Relaxed structures: GdTaO4

Films of GdTaO4 with (010) faces were cut to different thicknesses. Each has the bulk's composition, and bare surfaces. The in-plane lattice was held at the bulk's, and all atoms relaxed.

The (010) surface of GdTaO4 (C2/c), 5.5 Å film, spin-polarized, relaxed in PBEsol:
12
Lattice="5.3746 0 0 -0.5225 5.0358 0 0 0 17.8287" pbc="T T F"
O 3.597 2.843 6.581
O 0.994 4.711 6.581
Gd -0.131 1.259 7.526
Ta 2.295 3.777 7.496
O 3.714 0.052 8.508
O 1.399 2.466 8.508
O 1.027 0.052 9.321
O 4.087 2.466 9.321
Gd 2.557 1.259 10.303
Ta -0.392 3.777 10.332
O 0.909 2.843 11.247
O 3.681 4.711 11.247

The (010) surface of GdTaO4 (C2/c), 5.5 Å film, spin-polarized, relaxed in r2SCAN:
12
Lattice="5.4016 0.0174 0 -0.5088 5.0612 0 0 0 17.8287" pbc="T T F"
O 3.627 2.877 6.57
O 1.011 4.732 6.57
Gd -0.127 1.265 7.523
Ta 2.319 3.805 7.478
O 3.714 0.062 8.486
O 1.433 2.486 8.486
O 1.013 0.053 9.343
O 4.134 2.495 9.343
Gd 2.574 1.274 10.306
Ta -0.382 3.796 10.351
O 0.927 2.868 11.259
O 3.712 4.741 11.259

The (010) surface of GdTaO4 (C2/c), 11.0 Å film, spin-polarized, relaxed in PBEsol:
24
Lattice="5.3746 0 0 -0.5225 5.0358 0 0 0 23.3352" pbc="T T F"
O 3.623 2.884 6.566
O 0.968 4.67 6.566
Gd -0.131 1.259 7.531
Ta 2.295 3.777 7.478
O 3.636 0.123 8.466
O 1.477 2.395 8.466
O 4.198 2.603 9.339
O 0.393 4.951 9.339
Gd 2.557 1.259 10.225
Ta -0.392 3.777 10.556
O 1.002 2.656 11.315
O 3.588 4.897 11.315
O 1.264 0.138 12.02
O 3.85 2.379 12.02
Ta -0.131 1.259 12.779
Gd 2.295 3.777 13.11
O 4.459 0.085 13.997
O 0.654 2.433 13.997
O 3.375 2.641 14.869
O 1.216 4.913 14.869
Gd -0.392 3.777 15.804
Ta 2.557 1.259 15.857
O 3.884 0.366 16.769
O 1.229 2.152 16.769

The (010) surface of GdTaO4 (C2/c), 11.0 Å film, spin-polarized, relaxed in r2SCAN:
24
Lattice="5.4016 0.0174 0 -0.5088 5.0612 0 0 0 23.3352" pbc="T T F"
O 3.65 2.915 6.539
O 0.989 4.694 6.539
Ta 2.319 3.805 7.447
Gd -0.127 1.265 7.507
O 3.645 0.129 8.431
O 1.502 2.42 8.431
O 4.235 2.631 9.336
O 0.404 4.978 9.336
Gd 2.574 1.274 10.217
Ta -0.382 3.796 10.539
O 1.013 2.692 11.306
O 3.625 4.918 11.306
O 1.268 0.161 12.029
O 3.879 2.387 12.029
Ta -0.127 1.265 12.797
Gd 2.319 3.805 13.118
O 4.489 0.101 13.999
O 0.658 2.447 13.999
O 3.39 2.659 14.904
O 1.248 4.95 14.904
Gd -0.382 3.796 15.828
Ta 2.574 1.274 15.889
O 3.904 0.385 16.797
O 1.243 2.163 16.797

The (010) surface of GdTaO4 (C2/c), 16.5 Å film, spin-polarized, relaxed in PBEsol:
36
Lattice="5.3746 0 0 -0.5225 5.0358 0 0 0 28.8417" pbc="T T F"
O 3.623 2.883 6.567
O 0.968 4.67 6.567
Gd -0.131 1.259 7.533
Ta 2.295 3.777 7.479
O 3.636 0.122 8.468
O 1.478 2.396 8.468
O 4.2 2.604 9.338
O 0.39 4.95 9.338
Gd 2.557 1.259 10.225
Ta -0.392 3.777 10.557
O 0.998 2.652 11.319
O 3.593 4.902 11.319
O 1.277 0.143 12.011
O 3.836 2.375 12.011
Ta -0.131 1.259 12.761
Gd 2.295 3.777 13.125
O 4.538 0.025 13.971
O 0.576 2.493 13.971
O 1.85 0.025 14.871
O 3.263 2.493 14.871
Gd -0.392 3.777 15.717
Ta 2.557 1.259 16.081
O 3.964 0.143 16.831
O 1.149 2.375 16.831
O 3.685 2.652 17.523
O 0.906 4.902 17.523
Ta 2.295 3.777 18.285
Gd -0.131 1.259 18.617
O 1.513 2.604 19.504
O 3.078 4.95 19.504
O 0.949 0.122 20.374
O 4.165 2.395 20.374
Gd 2.557 1.259 21.309
Ta -0.392 3.777 21.363
O 0.935 2.883 22.275
O 3.655 4.67 22.275

The (010) surface of GdTaO4 (C2/c), 16.5 Å film, spin-polarized, relaxed in r2SCAN:
36
Lattice="5.4016 0.0174 0 -0.5088 5.0612 0 0 0 28.8417" pbc="T T F"
O 3.649 2.915 6.519
O 0.989 4.694 6.519
Ta 2.319 3.805 7.427
Gd -0.127 1.265 7.487
O 3.645 0.128 8.412
O 1.502 2.42 8.412
O 4.236 2.633 9.315
O 0.403 4.977 9.315
Gd 2.574 1.274 10.198
Ta -0.382 3.796 10.518
O 1.009 2.689 11.289
O 3.63 4.92 11.289
O 1.281 0.168 12.002
O 3.866 2.38 12.002
Ta -0.127 1.265 12.763
Gd 2.319 3.805 13.11
O 4.562 0.044 13.956
O 0.585 2.504 13.956
O 1.862 0.035 14.886
O 3.286 2.513 14.886
Gd -0.382 3.796 15.732
Ta 2.574 1.274 16.079
O 3.982 0.177 16.84
O 1.165 2.372 16.84
O 3.71 2.698 17.552
O 0.929 4.912 17.552
Ta 2.319 3.805 18.324
Gd -0.127 1.265 18.644
O 1.535 2.624 19.527
O 3.103 4.985 19.527
O 0.944 0.119 20.43
O 4.203 2.429 20.43
Gd 2.574 1.274 21.355
Ta -0.382 3.796 21.414
O 0.948 2.906 22.323
O 3.69 4.703 22.323
